Mg2Cd2Zn2SO5 (C2)

Mg2Cd2Zn2SO5 was derived from MgCdZnS3 (Imm2; itself made from ZnS by substitution) by replacing 83.3% of the S by Se in an ordered pattern, then replacing Se by O.

Structure relaxed by r2SCAN in our DFT code. Also run on that structure: the hybrid HSE06 (our DFT code) and LDA (GPAW). Relaxed separately: PBEsol (our DFT code).

Computing times, on virtual CPUs of a shared AMD EPYC server
Method | k-points | One run
r2SCAN (our DFT code) | 5×5×5 | 1.7 min on 1 CPU
PBEsol (our DFT code) | 5×5×5 | 65 s on 1 CPU
LDA (GPAW) | 5×5×5 | not given
r2SCAN+D4 (our DFT code) | 5×5×5 | 40 s on 1 CPU
HSE06 (our DFT code) | 3×3×3 | 57 s on 1 CPU
One run is the wall time to compute the 12-atom cell from scratch, at fixed geometry with those k-points, plus any analysis of its bands, orbitals and charges, which differs between methods.

The formation energy's elemental references include the S8 molecule.

Monoclinic, C2 (No. 5), with a = 4.893 Å, b = 14.633 Å, c = 4.869 Å, β = 90.2°
Mg 4c (0.275, 0.5880, 0.222)
O 2a (0, 0.0012, 0), 2a (0, 0.3406, 0), 2b (0, 0.8443, 1/2), 2a (0, 0.6585, 0), 2b (0, 0.1552, 1/2)
S 2b (0, 0.4952, 1/2)
Zn 4c (0.225, 0.9138, 0.221)
Cd 4c (0.250, 0.2507, 0.261)

Mg has 3 O at 2.00 to 2.01 and 1 S at 2.35 Å; Zn has 3 O at 2.00 to 2.03 and 1 S at 2.25 Å; Cd has 4 O at 2.17 to 2.22 Å.

Property | Method and value
Band gap (eV) | r2SCAN gives 1.04, HSE06 gives 1.93, PBEsol gives 0.58, LDA gives 0.53
Formation energy (eV/atom) | r2SCAN gives −1.660, PBEsol gives −1.490
Volume per atom (Å³) | r2SCAN gives 14.53, PBEsol gives 14.45
Bulk modulus (GPa) | PBEsol gives 107
Harmonic-mean electron mass (m_e) | r2SCAN gives 0.221, PBEsol gives 0.160
Harmonic-mean hole mass (m_e) | r2SCAN gives 0.66, PBEsol gives 0.47
Shear modulus (GPa) | PBEsol gives 28

In r2SCAN the gap is direct; the valence edge is mainly O p and S p.

At 0 K, r2SCAN finds no imaginary vibration at the zone centre.